Computed properties of SrAl2As2 (R-3m)

The starting structure is a calculated one from the Alexandria database (agm002327240).

Method
r2SCAN: meta-GGA DFT (VASP), gave the structure
HSE06: hybrid DFT (VASP), at the r2SCAN geometry
PBEsol: plane-wave DFT (VASP), relaxed for itself
RPA@r2SCAN: random-phase approximation (VASP), at the r2SCAN geometry

Computing times, on virtual CPUs of a shared AMD EPYC server
Method | k-points | One run
r2SCAN (VASP) | 11×11×11 | not given
r2SCAN (GPAW) | 11×11×11 | 9.1 min on 8 CPUs
PBEsol (VASP) | 11×11×11 | not given
r2SCAN+rVV10 (VASP) | 11×11×11 | not given
HSE06 (VASP) | 10×10×10 | not given
HSEsol (VASP) | 6×6×6 | not given
RPA@r2SCAN (VASP) | n/a | not given
One run is the wall time to compute the 5-atom cell from scratch, at fixed geometry with those k-points, plus any analysis of its bands, orbitals and charges, which differs between methods. HSE06 (VASP) takes its exact exchange from every second k-point along each axis. The RPA's time for a cell covers about twenty starts of its program, on the primitive cell and several k-meshes, which count as one run.

The RPA's numerical error is about 5 meV per atom in a crystal with a clear gap and 15 in one without, or at times three times that, so it doesn't resolve smaller differences.

Structure
data_SrAl2As2
_symmetry_space_group_name_H-M 'R-3m'
_symmetry_Int_Tables_number 166
_cell_length_a 4.046
_cell_length_b 4.046
_cell_length_c 26.237
_cell_angle_alpha 90
_cell_angle_beta 90
_cell_angle_gamma 120
loop_
_atom_site_label
_atom_site_fract_x
_atom_site_fract_y
_atom_site_fract_z
Al1 0 0 0.4512
As1 0 0 0.2535
Sr1 0 0 0

Properties
Property | Method and value
Band gap (eV) | r2SCAN gives 0.37, HSE06 gives 0.63, PBEsol gives 0.00
Formation energy (eV/atom) | r2SCAN gives −0.825, PBEsol gives −0.651, RPA@r2SCAN gives −0.843
Volume per atom (Å³) | r2SCAN gives 24.80, PBEsol gives 24.46
Harmonic-mean electron mass (m_e) | r2SCAN gives 0.330
Harmonic-mean hole mass (m_e) | r2SCAN gives 0.17

In r2SCAN the gap is indirect; the valence edge is mainly As p.

Stability
At 0 K, the machine-learned potential SevenNet-l3i5 finds no imaginary vibration in a supercell of 80 atoms.